Relaxed structures: Mg16C16GeN31

A second Ge atom was put on N sites at different distances from the first, in Ge-doped MgCN2. All runs used one cell of 64 atoms, in which the atoms and the lattice relaxed.

Mg16C16GeN31 (R3m), spin-polarized, relaxed in r2SCAN:
{"group": "R3m", "cell": {"a": 13.226, "c": 14.262}, "sites": [["C", "3a", 0, 0, 0.0447], ["C", "9b", 0.0027, 0.5014, 0.9975], ["C", "9b", 0.0844, 0.1688, 0.664], ["C", "9b", 0.1725, 0.0862, 0.3359], ["C", "18c", 0.0818, 0.4145, 0.6641], ["Ge", "3a", 0, 0, 0.9223], ["Mg", "3a", 0, 0, 0.499], ["Mg", "9b", 0.0005, 0.5003, 0.4984], ["Mg", "9b", 0.0872, 0.1744, 0.1718], ["Mg", "9b", 0.184, 0.092, 0.8239], ["Mg", "18c", 0.0862, 0.4179, 0.1651], ["N", "3a", 0, 0, 0.1293], ["N", "9b", 0.0076, 0.5038, 0.0831], ["N", "9b", 0.0828, 0.1656, 0.5782], ["N", "9b", 0.0858, 0.1715, 0.75], ["N", "9b", 0.1658, 0.0829, 0.4218], ["N", "9b", 0.1677, 0.3353, 0.2453], ["N", "9b", 0.1785, 0.0892, 0.2505], ["N", "18c", 0.0017, 0.2498, 0.0834], ["N", "18c", 0.0792, 0.4097, 0.5781]]}

Mg16C16GeN31 (R3m), spin-polarized, relaxed in PBEsol:
{"group": "R3m", "cell": {"a": 13.208, "c": 14.278}, "sites": [["C", "3a", 0, 0, 0.0453], ["C", "9b", 0.0028, 0.5014, 0.9974], ["C", "9b", 0.0843, 0.1686, 0.6642], ["C", "9b", 0.1727, 0.0864, 0.3358], ["C", "18c", 0.082, 0.4147, 0.664], ["Ge", "3a", 0, 0, 0.9226], ["Mg", "3a", 0, 0, 0.4989], ["Mg", "9b", 0.0008, 0.5004, 0.4984], ["Mg", "9b", 0.0873, 0.1747, 0.1716], ["Mg", "9b", 0.184, 0.092, 0.8238], ["Mg", "18c", 0.0862, 0.4179, 0.165], ["N", "3a", 0, 0, 0.1306], ["N", "9b", 0.0081, 0.504, 0.0833], ["N", "9b", 0.0828, 0.1656, 0.5781], ["N", "9b", 0.0855, 0.1709, 0.7506], ["N", "9b", 0.1657, 0.0828, 0.4221], ["N", "9b", 0.1678, 0.3356, 0.2449], ["N", "9b", 0.179, 0.0895, 0.2502], ["N", "18c", 0.0017, 0.2499, 0.0836], ["N", "18c", 0.0796, 0.41, 0.5777]]}

Mg8C8GeN15 (R3m), close pair, spin-polarized, relaxed in r2SCAN:
{"group": "R3m", "cell": {"a": 13.473, "c": 14.16}, "sites": [["C", "3a", 0, 0, 0.862], ["C", "9b", 0.0066, 0.5033, 0.7416], ["C", "9b", 0.0813, 0.1627, 0.4163], ["C", "9b", 0.1981, 0.099, 0.0924], ["C", "18c", 0.0818, 0.4079, 0.4069], ["Ge", "3a", 0, 0, 0.7288], ["Ge", "3a", 0, 0, 0.9927], ["Mg", "3a", 0, 0, 0.241], ["Mg", "9b", 0.01, 0.505, 0.2428], ["Mg", "9b", 0.097, 0.1939, 0.8876], ["Mg", "9b", 0.1779, 0.0889, 0.5743], ["Mg", "18c", 0.0026, 0.2482, 0.2461], ["N", "9b", 0.0047, 0.5023, 0.6551], ["N", "9b", 0.0059, 0.5029, 0.8281], ["N", "9b", 0.0797, 0.1594, 0.5034], ["N", "9b", 0.0831, 0.1663, 0.3302], ["N", "9b", 0.1704, 0.0852, 0.1768], ["N", "9b", 0.2176, 0.1088, 0.0088], ["N", "18c", 0.0764, 0.4061, 0.4935], ["N", "18c", 0.087, 0.41, 0.3208]]}

Mg8C8GeN15 (R3m), close pair, spin-polarized, relaxed in PBEsol:
{"group": "R3m", "cell": {"a": 13.44, "c": 14.174}, "sites": [["C", "3a", 0, 0, 0.1129], ["C", "9b", 0.0063, 0.5031, 0.9916], ["C", "9b", 0.0813, 0.1626, 0.6661], ["C", "9b", 0.1975, 0.0987, 0.342], ["C", "18c", 0.0817, 0.4083, 0.6569], ["Ge", "3a", 0, 0, 0.2454], ["Ge", "3a", 0, 0, 0.9798], ["Mg", "3a", 0, 0, 0.4913], ["Mg", "9b", 0.0097, 0.5048, 0.4925], ["Mg", "9b", 0.0965, 0.1929, 0.1381], ["Mg", "9b", 0.1771, 0.0886, 0.8247], ["Mg", "18c", 0.0026, 0.2486, 0.496], ["N", "9b", 0.0043, 0.5022, 0.9049], ["N", "9b", 0.0056, 0.5028, 0.0785], ["N", "9b", 0.0795, 0.1591, 0.7536], ["N", "9b", 0.0832, 0.1665, 0.5797], ["N", "9b", 0.1705, 0.0852, 0.4269], ["N", "9b", 0.2149, 0.1074, 0.2576], ["N", "18c", 0.0762, 0.4058, 0.7438], ["N", "18c", 0.0867, 0.4107, 0.5704]]}

Mg8C8GeN15 (P1), middle pair, relaxed in r2SCAN:
64
Lattice="-6.8748 -3.8229 -5.0332 -0.3271 7.5007 -4.466 6.8654 -4.1901 -4.7245" pbc="T T T"
C -0.285 1.429 -11.791
N -4.109 1.791 -10.821
N -0.122 -4.144 -10.717
N -1.81 -1.273 -10.714
N -0.079 1.44 -10.587
N 1.526 -1.322 -10.48
N 3.063 1.639 -10.513
Mg -1.833 -5.029 -9.694
Mg 1.544 -5.12 -9.636
Mg -3.523 -2.23 -9.609
Mg -0.146 -2.32 -9.55
Mg -1.752 0.398 -9.49
Mg 3.179 -2.284 -9.435
Mg 1.51 0.494 -9.376
Mg -5.226 0.719 -9.395
Mg -0.027 3.169 -9.361
Mg 4.595 0.805 -9.315
N -2.157 2.383 -9.039
N -0.168 -6.077 -8.532
N -1.858 -3.204 -8.527
N 1.531 -3.294 -8.399
N -3.498 -0.34 -8.42
N -0.199 -0.419 -8.247
N 3.202 -0.41 -8.248
N 1.506 2.335 -8.165
N -5.058 2.55 -8.163
N 4.649 2.533 -8.091
C -2.051 2.566 -7.853
C 3.247 -5.977 -7.265
C -1.988 -2.96 -7.322
C 1.613 -3.208 -7.185
C 5.013 -3.186 -7.187
C -6.857 -0.2 -7.198
C -3.557 -0.124 -7.214
C -0.116 -0.339 -7.024
C 3.285 -0.319 -7.026
C -5.2 2.723 -6.978
C 1.65 2.451 -6.947
C 4.855 2.544 -6.887
Ge -1.469 3.076 -6.208
N -5.346 -2.819 -6.099
N -2.138 -2.699 -6.147
C -0.246 5.599 -6.099
N 1.694 -3.117 -5.962
N 5.096 -3.108 -5.963
N -3.623 0.092 -6.007
N -0.027 -0.266 -5.802
N 3.366 -0.233 -5.813
N 1.798 2.563 -5.741
Mg -3.618 -3.878 -5.125
Mg -2.063 -0.949 -4.879
N -0.14 5.781 -4.912
Mg 3.386 -4.021 -4.835
Mg 1.718 -1.243 -4.776
Mg 6.648 -3.925 -4.721
Mg 0.095 1.611 -4.608
N 3.37 -2.205 -3.73
N -3.767 -1.9 -3.747
N -1.942 0.929 -3.685
N 1.654 0.571 -3.479
Ge -0.498 -2.41 -3.278
N 0.17 3.361 -3.341
C 3.233 -2.06 -2.508
C 1.589 0.788 -2.273

Mg8C8GeN15 (P1), middle pair, relaxed in PBEsol:
64
Lattice="-6.8664 -3.8194 -5.0481 -0.3335 7.4733 -4.4545 6.8526 -4.191 -4.7288" pbc="T T T"
C -0.296 1.404 -11.794
N -4.111 1.779 -10.822
N -0.126 -4.151 -10.729
N -1.809 -1.284 -10.718
N -0.087 1.422 -10.584
N 1.514 -1.331 -10.483
N 3.057 1.614 -10.511
Mg -1.834 -5.034 -9.71
Mg 1.534 -5.123 -9.65
Mg -0.154 -2.33 -9.558
Mg -3.522 -2.242 -9.619
Mg -1.759 0.388 -9.495
Mg 3.167 -2.291 -9.447
Mg 1.5 0.478 -9.375
Mg -5.226 0.696 -9.407
Mg -0.043 3.15 -9.36
Mg 4.59 0.776 -9.314
N -2.168 2.373 -9.043
N -0.179 -6.081 -8.551
N -1.861 -3.214 -8.54
N 1.519 -3.307 -8.413
N -3.501 -0.36 -8.433
N -0.212 -0.435 -8.25
N 3.184 -0.431 -8.254
N 1.49 2.313 -8.163
N -5.058 2.516 -8.17
N 4.633 2.505 -8.091
C -2.058 2.559 -7.848
C 3.243 -5.982 -7.279
C -1.987 -2.958 -7.331
C 1.607 -3.213 -7.193
C 5.001 -3.193 -7.199
C -6.854 -0.216 -7.209
C -3.561 -0.134 -7.223
C -0.123 -0.353 -7.022
C 3.271 -0.333 -7.026
C -5.198 2.702 -6.981
C 1.635 2.435 -6.94
C 4.842 2.523 -6.881
Ge -1.45 3.049 -6.199
N -5.339 -2.815 -6.106
N -2.132 -2.689 -6.149
C -0.248 5.56 -6.099
N 1.695 -3.115 -5.966
N 5.09 -3.11 -5.97
N -3.626 0.093 -6.013
N -0.029 -0.278 -5.793
N 3.36 -0.239 -5.807
N 1.788 2.555 -5.728
Mg -3.614 -3.871 -5.133
Mg -2.069 -0.941 -4.894
N -0.136 5.748 -4.904
Mg 3.38 -4.024 -4.845
Mg 1.712 -1.255 -4.773
Mg 6.636 -3.932 -4.726
Mg 0.095 1.585 -4.597
N -3.763 -1.91 -3.762
N 3.364 -2.215 -3.737
N -1.944 0.921 -3.698
N 1.652 0.552 -3.478
Ge -0.525 -2.406 -3.291
N 0.155 3.336 -3.343
C 3.226 -2.059 -2.51
C 1.587 0.779 -2.268

Mg8C8GeN15 (C2/m), far pair, spin-polarized, relaxed in r2SCAN:
{"group": "C2/m", "cell": {"a": 12.171, "b": 13.53, "c": 9.123, "beta": 96.31}, "sites": [["C", "2c", 0, 0, 0.5], ["C", "2d", 0, 0.5, 0.5], ["C", "4e", 0.25, 0.25, 0], ["C", "4h", 0, 0.2453, 0.5], ["C", "4i", 0.2069, 0, 0.9565], ["C", "8j", 0.1261, 0.3723, 0.2504], ["C", "8j", 0.1296, 0.1302, 0.2531], ["Ge", "4i", 0.1863, 0.5, 0.8979], ["Mg", "2a", 0, 0, 0], ["Mg", "2b", 0, 0.5, 0], ["Mg", "4f", 0.25, 0.25, 0.5], ["Mg", "4g", 0, 0.2474, 0], ["Mg", "4i", 0.2471, 0.5, 0.503], ["Mg", "8j", 0.1198, 0.3571, 0.7394], ["Mg", "8j", 0.1214, 0.1273, 0.7371], ["N", "4i", 0.0869, 0.5, 0.5824], ["N", "4i", 0.0916, 0, 0.5704], ["N", "4i", 0.1295, 0, 0.8623], ["N", "8j", 0.041, 0.3699, 0.1639], ["N", "8j", 0.0471, 0.1286, 0.1633], ["N", "8j", 0.0853, 0.2451, 0.5838], ["N", "8j", 0.1671, 0.2397, 0.9112], ["N", "8j", 0.2102, 0.3747, 0.3377], ["N", "8j", 0.2124, 0.131, 0.3436]]}

Mg8C8GeN15 (C2/m), far pair, spin-polarized, relaxed in PBEsol:
{"group": "C2/m", "cell": {"a": 12.132, "b": 13.514, "c": 9.13, "beta": 96.03}, "sites": [["C", "2a", 0, 0, 0], ["C", "2b", 0, 0.5, 0], ["C", "4f", 0.25, 0.25, 0.5], ["C", "4g", 0, 0.2449, 0], ["C", "4i", 0.2071, 0, 0.4568], ["C", "8j", 0.1259, 0.3725, 0.7501], ["C", "8j", 0.1297, 0.1301, 0.7526], ["Ge", "4i", 0.1877, 0.5, 0.3951], ["Mg", "2c", 0, 0, 0.5], ["Mg", "2d", 0, 0.5, 0.5], ["Mg", "4e", 0.25, 0.25, 0], ["Mg", "4h", 0, 0.2475, 0.5], ["Mg", "4i", 0.2469, 0.5, 0.0037], ["Mg", "8j", 0.1194, 0.3567, 0.2396], ["Mg", "8j", 0.1216, 0.1272, 0.2373], ["N", "4i", 0.0866, 0.5, 0.0842], ["N", "4i", 0.092, 0, 0.0709], ["N", "4i", 0.1295, 0, 0.3614], ["N", "8j", 0.0409, 0.3702, 0.6623], ["N", "8j", 0.0469, 0.1288, 0.6624], ["N", "8j", 0.0855, 0.2448, 0.0843], ["N", "8j", 0.167, 0.2397, 0.4105], ["N", "8j", 0.2098, 0.3747, 0.8387], ["N", "8j", 0.2127, 0.1306, 0.8439]]}
